Computed properties of Co2PtGe (Fm-3m)

This crystal was derived from Co2NiGe (Fm-3m; itself made from Co2FeSi by substitution) by replacing Ni by Pt.

Structure relaxed by PBEsol in the program GPAW. Relaxed separately: the machine-learned potential SevenNet-l3i5, r2SCAN (VASP) and PBE (Quantum ESPRESSO).

Computing times, on virtual CPUs of a shared server
Method | k-points | One run
PBEsol (GPAW) | 11×11×11 | 1.9 min on 2 CPUs
PBE (Quantum ESPRESSO) | 11×11×11 | not given
r2SCAN (VASP) | 11×11×11 | not given
SevenNet-l3i5 | n/a | under 1 s on 1 CPU
One run is the wall time to compute the 4-atom cell from scratch, at fixed geometry with those k-points, plus any analysis of its bands, orbitals and charges, which differs between methods.

A machine-learned potential finds that this structure, once disturbed, distorts and gains at least 77 meV per atom. The density of states is a broadened average over interpolated bands, and can be 20% or more from the value at the Fermi level itself. The Fermi velocity is from interpolated bands, which at times puts it 10 to 20% too low. Bulk Co2PtGe was computed with parallel spins. At its relaxed geometry under PBEsol, the lower of two antiparallel starts ends about 50 meV per magnetic atom higher, and no other order was tried.

The crystal is cubic (Fm-3m). Its primitive cell in extended XYZ format, in Å:
4
Lattice="0 2.9272 2.9272 2.9272 0 2.9272 2.9272 2.9272 0" pbc="T T T"
Co 4.391 4.391 4.391
Co 1.464 1.464 1.464
Pt 0 0 0
Ge 2.927 2.927 2.927

At 0 K, PBEsol finds no imaginary vibration at the zone centre, though SevenNet-l3i5 finds it unstable against strain.

Property | PBEsol | SevenNet-l3i5 | r2SCAN | PBE
Formation energy (eV/atom) | −0.043 | −0.094 | n/a | n/a
Spin moment per atom (μB) | 0.63 | n/a | 0.83 | 0.68
Volume per atom (Å³) | 12.54 | 12.81 | n/a | 13.02
Density of states at E_F (states/eV per atom) | 1.22 | n/a | 0.89 | 1.14
Highest phonon at Γ (cm⁻¹) | 218 | 229 | n/a | n/a
Mean Fermi velocity (10⁵ m/s) | 2.5 | n/a | 3.4 | 2.5

It has no band gap in PBEsol, and the states at the Fermi level are mainly Co d.